Relaxed structures: IrSn2

In IrSn2, every Ir atom was replaced by Cu or Rh. Each began in the structure of IrSn2, and the atoms and the lattice relaxed within its symmetry.

IrSn2 (Fm-3m), relaxed in vdW-DF-cx (VASP):
{"group": "Fm-3m", "cell": {"a": 6.364}, "sites": [["Ir", "4a", 0, 0, 0], ["Sn", "8c", 0.25, 0.25, 0.25]]}

CuSn2 (Fm-3m), relaxed in vdW-DF-cx (VASP):
{"group": "Fm-3m", "cell": {"a": 6.413}, "sites": [["Cu", "4a", 0, 0, 0], ["Sn", "8c", 0.25, 0.25, 0.25]]}

CuSn2 (Fm-3m), relaxed in mBEEF (VASP):
{"group": "Fm-3m", "cell": {"a": 6.401}, "sites": [["Cu", "4a", 0, 0, 0], ["Sn", "8c", 0.25, 0.25, 0.25]]}

CuSn2 (Fm-3m), relaxed in MS2 (VASP):
{"group": "Fm-3m", "cell": {"a": 6.357}, "sites": [["Cu", "4a", 0, 0, 0], ["Sn", "8c", 0.25, 0.25, 0.25]]}

RhSn2 (Fm-3m), relaxed in vdW-DF-cx (VASP):
{"group": "Fm-3m", "cell": {"a": 6.334}, "sites": [["Rh", "4a", 0, 0, 0], ["Sn", "8c", 0.25, 0.25, 0.25]]}

RhSn2 (Fm-3m), relaxed in mBEEF (VASP):
{"group": "Fm-3m", "cell": {"a": 6.311}, "sites": [["Rh", "4a", 0, 0, 0], ["Sn", "8c", 0.25, 0.25, 0.25]]}

RhSn2 (Fm-3m), relaxed in MS2 (VASP):
{"group": "Fm-3m", "cell": {"a": 6.307}, "sites": [["Rh", "4a", 0, 0, 0], ["Sn", "8c", 0.25, 0.25, 0.25]]}

CuSn2 (Fm-3m), held on the lattice of IrSn2, relaxed in vdW-DF-cx (VASP):
{"group": "Fm-3m", "cell": {"a": 6.364}, "sites": [["Cu", "4a", 0, 0, 0], ["Sn", "8c", 0.25, 0.25, 0.25]]}

CuSn2 (Fm-3m), held on the lattice of IrSn2, relaxed in mBEEF (VASP):
{"group": "Fm-3m", "cell": {"a": 6.318}, "sites": [["Cu", "4a", 0, 0, 0], ["Sn", "8c", 0.25, 0.25, 0.25]]}

CuSn2 (Fm-3m), held on the lattice of IrSn2, relaxed in MS2 (VASP):
{"group": "Fm-3m", "cell": {"a": 6.323}, "sites": [["Cu", "4a", 0, 0, 0], ["Sn", "8c", 0.25, 0.25, 0.25]]}
